Triclinic La2YScO6 from first principles

La2YScO6 was derived from Y3ScO6 (R-3) by replacing 66.7% of the Y by La in an ordered pattern.

Method
The DFT code relaxed the cell in HSE06, with the DFT code's soft PAW datasets, plane waves to 420 eV, Gaussian smearing of 0.02 eV, and energies, forces and stresses corrected to twice the k-points along each axis by r2SCAN's change. A copy was also relaxed with r2SCAN.

Computing times, on virtual CPUs of a shared AMD EPYC server
Method | k-points | One run
HSE06 | 3×3×3 | 2.2 min on 2 CPUs
r2SCAN | 3×3×3 | 1.9 min on 1 CPU
r2SCAN (second run) | 3×3×3 | 1.9 min on 2 CPUs
DD-RSH-CAM | 2×2×2 | 85 s on 1 CPU
One run is the wall time to compute the 20-atom cell from scratch, at fixed geometry with those k-points, plus any analysis of its bands, orbitals and charges, which differs between methods. One run of DD-RSH-CAM leaves out the run for its permittivity. Semilocal runs correct the energies, forces and stresses of HSE06 for a coarse k-mesh, and a single run's time leaves them out.

The HSE06 k-mesh is coarse, which can put its gap about 0.05 eV off.

Structure
The crystal is triclinic (P1). Its primitive cell in POSCAR format:
La2YScO6
1.0
4.8899 2.8128 3.7555
-4.8835 2.8241 3.7388
0.013 -5.6677 3.7701
O Sc La Y
12 2 4 2
Direct
0.9205 0.027 0.6963
0.0839 0.945 0.2977
0.7038 0.8975 0.0395
0.2953 0.0886 0.966
0.0257 0.6942 0.901
0.941 0.2953 0.0796
0.4482 0.5765 0.2022
0.5727 0.4334 0.8048
0.2033 0.4459 0.5763
0.8072 0.5778 0.4143
0.5824 0.2088 0.4428
0.4064 0.8038 0.5702
0.9994 0.9901 0.9972
0.5054 0.5075 0.5038
0.2437 0.4372 0.9389
0.9426 0.2473 0.4284
0.4339 0.9383 0.2518
0.5728 0.0636 0.7603
0.7527 0.5695 0.0625
0.059 0.7526 0.5664

Stability
At 0 K, HSE06 finds no imaginary vibration at the zone centre. Its HSE06 energy of mixing from Y3ScO6 and La3ScO6 in the R-3 structure is +13 meV/atom.

Properties
Property | Method and value
Band gap (eV) | HSE06 gives 5.71, r2SCAN gives 4.61
Formation energy (eV/atom) | HSE06 gives −3.625, r2SCAN gives −3.764
Volume per atom (Å³) | HSE06 gives 15.57, r2SCAN gives 15.68

In HSE06 the gap is indirect.